Relaxed structures: CdTe

In CdTe, one Cd atom in 12 was replaced by As, Nb or Ru. All runs used one cell of 24 atoms, in which the atoms and the lattice relaxed.

As substituting for Cd in CdTe (P3121), 1 in 12, relaxed in PBEsol:
24
Lattice="8.5806 0 0 -4.2903 7.3609 0.0117 0 -0.0004 10.3434" pbc="T T T"
Cd 3.562 6.136 0.062
Te 7.766 1.315 1.715
Te 1.307 4.988 1.702
Te 3.375 1.229 1.833
Te 5.647 4.989 1.758
As 1.579 0 3.448
Cd 5.746 0 3.448
Cd 3.592 3.702 3.436
Cd -0.698 3.659 3.471
Te 1.357 2.371 5.149
Te -0.915 6.132 5.074
Te 5.597 2.372 5.205
Te 3.476 6.046 5.192
Cd 7.852 1.224 6.845
Cd 5.673 4.904 6.91
Cd 3.586 1.229 6.954
Cd 1.6 4.866 6.982
Te -0.573 3.725 8.479
Te 1.55 0 8.619
Te 5.86 0 8.619
Te 3.718 3.635 8.772
Cd 1.383 2.456 10.341
Cd 5.89 2.494 10.269
Cd -0.704 6.131 10.297

As substituting for Cd in CdTe (P3121), 1 in 12, relaxed in r2SCAN:
24
Lattice="8.7049 0 0 -4.3525 7.4625 0.0063 0 -0.0083 10.5144" pbc="T T T"
Cd 1.411 2.491 0.003
Cd 3.606 6.237 0.07
Te 7.811 1.352 1.708
Te 1.327 5.024 1.722
Te 5.721 5.066 1.788
Te 3.414 1.209 1.889
As 1.665 -0.003 3.505
Cd 5.851 -0.003 3.505
Cd -0.7 3.696 3.52
Cd 3.653 3.761 3.496
Te -0.938 6.248 5.127
Te 1.368 2.391 5.228
Te 5.679 2.433 5.294
Te 3.459 6.105 5.308
Cd 7.959 1.22 6.946
Cd 5.763 4.966 7.012
Cd 3.641 1.245 7.075
Cd 1.661 4.904 7.142
Te -0.565 3.781 8.587
Te 1.553 -0.007 8.762
Te 5.914 -0.007 8.762
Te 3.788 3.668 8.943
Cd 6.014 2.545 10.388
Cd -0.711 6.204 10.455

As substituting for Cd in CdTe (P3121), 1 in 12, relaxed in HSE06:
24
Lattice="8.6499 0 0 -4.325 7.4294 -0.0122 0 -0.0343 10.5487" pbc="T T T"
Cd 1.413 2.476 0.005
Cd 3.608 6.205 0.047
Te 7.77 1.307 1.714
Te 1.364 4.952 1.737
Te -2.917 5.028 1.799
Te 3.394 1.142 1.898
As 1.612 -0.011 3.516
Cd 5.811 -0.011 3.516
Cd -0.701 3.666 3.541
Cd 3.624 3.74 3.479
Te -0.931 6.264 5.122
Te 1.408 2.378 5.221
Te 5.689 2.455 5.283
Te 3.445 6.099 5.306
Cd 7.933 1.201 6.974
Cd 5.738 4.931 7.015
Cd 3.627 1.202 7.094
Cd 1.7 4.859 7.183
Te -0.604 3.771 8.61
Te 1.413 -0.029 8.791
Te 5.757 -0.029 8.791
Te 3.721 3.601 8.959
Cd 6.025 2.513 10.386
Cd -0.698 6.171 10.475

Nb substituting for Cd in CdTe (P3121), 1 in 12, spin-polarized, relaxed in PBEsol:
24
Lattice="9.0382 0 0 -4.5191 7.8224 0.002 0 0.0026 10.2714" pbc="T T T"
Cd 1.093 1.913 0.017
Cd -1.082 5.929 0.025
Te 7.874 1.974 1.711
Te 1.173 5.841 1.714
Te 3.363 1.881 1.776
Te -3.363 5.934 1.773
Nb 2.249 0.001 3.424
Cd 6.772 0.001 3.424
Cd -0.008 3.912 3.443
Cd 4.511 3.912 3.406
Te 1.156 1.89 5.076
Te 5.692 1.983 5.136
Te 3.355 5.85 5.138
Te -1.156 5.943 5.074
Cd 3.437 1.895 6.825
Cd 5.612 5.911 6.833
Cd -1.095 1.944 6.867
Cd 1.103 5.87 6.863
Te 4.513 3.91 8.55
Te 2.256 0.002 8.559
Te 6.772 0.002 8.559
Te -0.007 3.917 8.571
Cd 5.622 1.956 10.258
Cd 3.424 5.883 10.253

Ru substituting for Cd in CdTe (P3121), 1 in 12, spin-polarized, relaxed in PBEsol:
24
Lattice="8.994 0 0 -4.497 7.7653 -0.001 0 -0.0013 10.1895" pbc="T T T"
Cd 5.541 1.874 0.054
Cd 3.482 5.952 0.073
Te 7.823 1.973 1.702
Te 1.172 5.759 1.695
Te 3.252 1.817 1.798
Te -3.235 5.955 1.812
Cd 4.481 3.891 3.308
Ru 2.278 0 3.396
Cd 6.691 0 3.396
Cd -0.016 3.873 3.484
Te 1.262 1.81 4.98
Te -1.245 5.947 4.994
Te 5.669 2.006 5.097
Te 3.326 5.792 5.09
Cd -1.015 1.813 6.719
Cd 1.044 5.89 6.738
Cd 3.427 1.949 6.812
Cd 5.571 5.805 6.81
Te -0.018 3.87 8.384
Te 2.248 -0.001 8.491
Te 6.736 -0.001 8.491
Te 4.479 3.893 8.597
Cd 1.075 1.958 10.171
Cd -1.07 5.814 10.17
